Triclinic Pb3HgTe4 from first principles

Pb3HgTe4 was derived from Pb3HgTe4 (C2/m; itself made from PbTe by substitution) by rearranging the Hg and Pb atoms into a pattern of space group P1.

How was it computed?
Structure relaxed by PBEsol in the program VASP. Also run on that structure: the hybrid HSE06 (VASP). Relaxed separately: the machine-learned potential PET-OMat-S.

Computing times, on virtual CPUs of a shared Intel Xeon server
Method | k-points | One run
PBEsol (VASP) | 3×3×3 | 6.4 min on 2 CPUs
r2SCAN (VASP) | 3×3×3 | 3.4 min on 8 CPUs
MGGAC (VASP) | 3×3×3 | 5.7 min on 4 CPUs
ωB97X (VASP) | 2×2×2 | 9.2 min on 16 CPUs
HSE06 (VASP) | 2×2×2 | 7.5 min on 16 CPUs
PET-OMat-S | n/a | under 1 s on 1 CPU
One run is the wall time to compute the 16-atom cell from scratch, at fixed geometry with those k-points, plus any analysis of its bands, orbitals and charges, which differs between methods.

Spin-orbit coupling is left out of the properties listed below, though the crystal holds Hg, Pb and Te.

Where are the atoms?
The crystal is triclinic (P1). Its primitive cell in extended XYZ format, in Å:
16
Lattice="7.5322 -2.2065 0.0151 -1.3258 4.4982 7.6191 -1.4026 -4.5749 7.6524" pbc="T T T"
Te 3.469 -2.178 12.409
Te 4.8 -2.248 4.863
Te 4.289 -4.486 8.839
Te 3.98 0.288 8.624
Te 0.549 2.271 6.24
Te 0.685 -2.148 6.699
Te 1.715 -0.246 2.657
Te 0.012 -0.093 10.606
Pb -1.355 -4.538 7.616
Pb 6.149 -2.229 7.693
Pb -0.669 -2.241 3.815
Pb 2.097 -2.288 9.552
Pb 2.769 0.061 5.665
Pb 1.378 -0.068 13.375
Hg 6.631 -0.044 3.844
Hg 1.931 1.921 9.795

Hg has 6 Te at 2.82 to 3.83 Å.

What does the calculation predict?
Band gap (eV): PBEsol gives 0.10, HSE06 gives 0.48
Formation energy (eV/atom): PBEsol gives −0.267, PET-OMat-S gives −0.307
Volume per atom (Å³): PBEsol gives 32.70, PET-OMat-S gives 35.58
Bulk modulus (GPa): PET-OMat-S gives 22

ωB97X typically makes a semiconductor's gap 4.2 eV too wide. The hybrid ωB97X in the program VASP disagrees on the band gap, giving 3.86 eV.

What is known of its stability?
At 0 K, PET-OMat-S finds no imaginary vibration in a supercell of 32 atoms.